Computed properties of Pt5SiP (P4/mmm)

This crystal was built from Ni5SiP (P4/mmm) by replacing Ni by Pt.

Method
Structure relaxed by r2SCAN in our DFT code. Also run on that structure: the hybrid HSE06 (our DFT code). Relaxed separately: PBEsol (our DFT code) and the machine-learned potential MACE-MPA-0.

Computing times, on virtual CPUs of a shared AMD EPYC server
Method | k-points | One run
r2SCAN (our DFT code) | 11×11×7 | 50 s on 1 CPU
r2SCAN (VASP) | 11×11×7 | not given
PBEsol (our DFT code) | 11×11×7 | 38 s on 1 CPU
r2SCAN+rVV10 (our DFT code) | 11×11×7 | 40 s on 1 CPU
rMS-RPBEl (VASP) | 11×11×7 | not given
HSE06 (our DFT code) | 9×9×6 | 36 s on 8 CPUs
HSEsol (our DFT code) | 9×9×6 | 47 s on 8 CPUs
MACE-MPA-0 | n/a | under 1 s on 1 CPU
One run is the wall time to compute the 7-atom cell from scratch, at fixed geometry with those k-points, plus any analysis of its bands, orbitals and charges, which differs between methods.

A machine-learned potential finds that this structure, once disturbed, distorts and gains at least 60 meV per atom. The formation energy's elemental references include orthorhombic P. HSE06 tends to make a metal's bands too wide and its moments too large, so a GGA is often nearer to measurement. The density of states is a broadened average over interpolated bands, and can be 20% or more from the value at the Fermi level itself.

Structure
data_Pt5SiP
_symmetry_space_group_name_H-M 'P4/mmm'
_symmetry_Int_Tables_number 123
_cell_length_a 3.884
_cell_length_b 3.884
_cell_length_c 6.919
_cell_angle_alpha 90
_cell_angle_beta 90
_cell_angle_gamma 90
loop_
_atom_site_label
_atom_site_fract_x
_atom_site_fract_y
_atom_site_fract_z
Si1 0.5 0.5 0
P1 0 0 0.5
Pt1 0 0 0
Pt2 0 0.5 0.2882

Properties
Property | r2SCAN | HSE06 | PBEsol | MACE-MPA-0
Formation energy (eV/atom) | −0.345 | n/a | −0.378 | −0.354
Volume per atom (Å³) | 14.91 | n/a | 14.73 | 15.19
Bulk modulus (GPa) | n/a | n/a | 246 | 230
Density of states at E_F (states/eV per atom) | 0.39 | 0.31 | 0.43 | n/a
Shear modulus (GPa) | n/a | n/a | 32 | 48
Highest phonon at Γ (cm⁻¹) | n/a | n/a | 371 | 379

It has no band gap in r2SCAN. It has none in HSE06 or HSEsol either.

Stability
At 0 K, PBEsol finds it unstable, with imaginary vibration at the zone centre (down to 43i cm⁻¹).